Orthorhombic V2W3C5 from first principles

This crystal was derived from Ta2W3C5 (Amm2; itself made from WC by substitution) by replacing Ta by V.

Method
Structure relaxed by r2SCAN in a DFT program. Relaxed separately: PBEsol.

Computing times, on virtual CPUs of a shared Intel Xeon server
Method | k-points | One run
r2SCAN | 11×7×7 | 3.1 min on 1 CPU
PBEsol | 11×7×7 | 2 min on 1 CPU
r2SCAN+D3(BJ) | 11×7×7 | 1.8 min on 1 CPU
HSE06 | 10×7×7 | 2.6 min on 6 CPUs
HSEsol+SOC | 10×7×7 | 8.9 min on 16 CPUs
PBEsol+DMFT (w2dynamics) | 12×8×8 | not given
One run is the wall time to compute the 10-atom cell from scratch, at fixed geometry with those k-points, plus any analysis of its bands, orbitals and charges, which differs between methods. DMFT's k-points and times are for primitive cells, which can have fewer atoms, and one run covers its bands and all the iterations of its loop.

The formation energy's elemental references include diamond-cubic C. The resistivity is only the part that phonons cause in a perfect, ordered crystal, by the Boltzmann equation with harmonic phonons and no thermal expansion. In tests, half of 74 compounds measured 1.1 to 2 times r2SCAN's value, or 1.2 to 2.1 times PBEsol's, in part from their defects. A quarter measured more, carbides often several times as much, and a few about a third less than was computed. Spin-orbit coupling is left out, and can matter with W: in tests with Ta, W, Re, Ir and Pt, leaving it out put the resistivity 4 to 36% low. The mean over directions is the inverse of the mean conductivity, and is near a polycrystal's value.

Structure
The crystal is orthorhombic (Amm2). Its primitive cell in JSON:
{"lattice_angstrom": [[2.7795, 0.0, 0.0], [0.0, 7.1924, 2.4896], [0.0, -7.1924, 2.4896]], "species": ["C", "C", "C", "C", "C", "V", "V", "W", "W", "W"], "fractional": [[0.5, 0.3376, 0.3376], [0.5, 0.7286, 0.9275], [0.5, 0.138, 0.5345], [0.5, 0.5345, 0.138], [0.5, 0.9275, 0.7286], [0.0, 0.3997, 0.5975], [0.0, 0.5975, 0.3997], [0.0, 0.003, 0.003], [0.0, 0.8001, 0.2002], [0.0, 0.2002, 0.8001]]}

Properties
Formation energy (eV/atom): r2SCAN gives −0.188, PBEsol gives −0.192
Volume per atom (Å³): r2SCAN gives 9.95, PBEsol gives 9.80
Resistivity from phonons at 300 K (mean over directions), in μΩ cm: r2SCAN gives 38.1, PBEsol gives 29.1
Bulk modulus (GPa): PBEsol gives 357

It has no band gap in r2SCAN, and the states at the Fermi level are mainly V d and W d. It has none in HSE06 or HSEsol+SOC either. Dynamical mean-field theory (PBEsol+DMFT in w2dynamics; U = 4.9 eV and J = 0.64 eV on V d) describes the paramagnet at 600 K. Such results depend on U and J. The paramagnet is a Fermi liquid. It has a mass enhancement of 1.1 and no large unscreened d moment.

Stability
At 0 K, r2SCAN finds no imaginary vibration in a supercell of 200 atoms.